In4GaBSb6 (Cm)

In4GaBSb6 was modelled from In4GaBAs6 (Cm; itself made from In2GaAs3 by substitution) by replacing As by Sb.

r2SCAN: meta-GGA DFT (VASP), gave the structure
PBEsol: plane-wave DFT (VASP), relaxed for itself
PET-OMAD-S: machine-learned potential, relaxed for itself

Computing times, on virtual CPUs of a shared server
Method | k-points | One run
r2SCAN (VASP) | 8×4×8 | not given
r2SCAN (GPAW) | 8×4×8 | 42 min on 8 CPUs
PBEsol (VASP) | 8×4×8 | not given
rSCAN (VASP) | 8×4×8 | not given
PET-OMAD-S | n/a | under 1 s on 1 CPU
One run is the wall time to compute the 12-atom cell from scratch, at fixed geometry with those k-points, plus any analysis of its bands, orbitals and charges, which differs between methods.

The density of states is a broadened average over interpolated bands, and can be 20% or more from the value at the Fermi level itself.

The crystal is monoclinic (Cm). Its primitive cell in POSCAR format:
In4GaBSb6
1.0
0 4.4164 0
-2.0333 0 8.5907
9.795 -2.2082 0.0419
B Ga Sb In
1 1 6 4
Direct
0.9971 0.0004 0.9942
0.0011 0.4991 0.0022
0.2448 0.8764 0.4895
0.9309 0.7402 0.8617
0.578 0.5346 0.156
0.2557 0.3748 0.5113
0.9309 0.1912 0.8618
0.5615 0.0338 0.1229
0.6562 0.8388 0.3125
0.3389 0.681 0.6778
0.6639 0.3197 0.3278
0.3411 0.16 0.6822

At 0 K, PET-OMAD-S finds no imaginary vibration in a supercell of 24 atoms.

Formation energy (eV/atom): r2SCAN gives −0.025, PBEsol gives 0.105, PET-OMAD-S gives 0.092
Volume per atom (Å³): r2SCAN gives 31.00, PBEsol gives 30.43, PET-OMAD-S gives 30.29
Bulk modulus (GPa): PET-OMAD-S gives 48
Density of states within 0.4 eV of E_F (states/eV per atom): r2SCAN gives 0.07, PBEsol gives 0.11

It has no band gap in r2SCAN.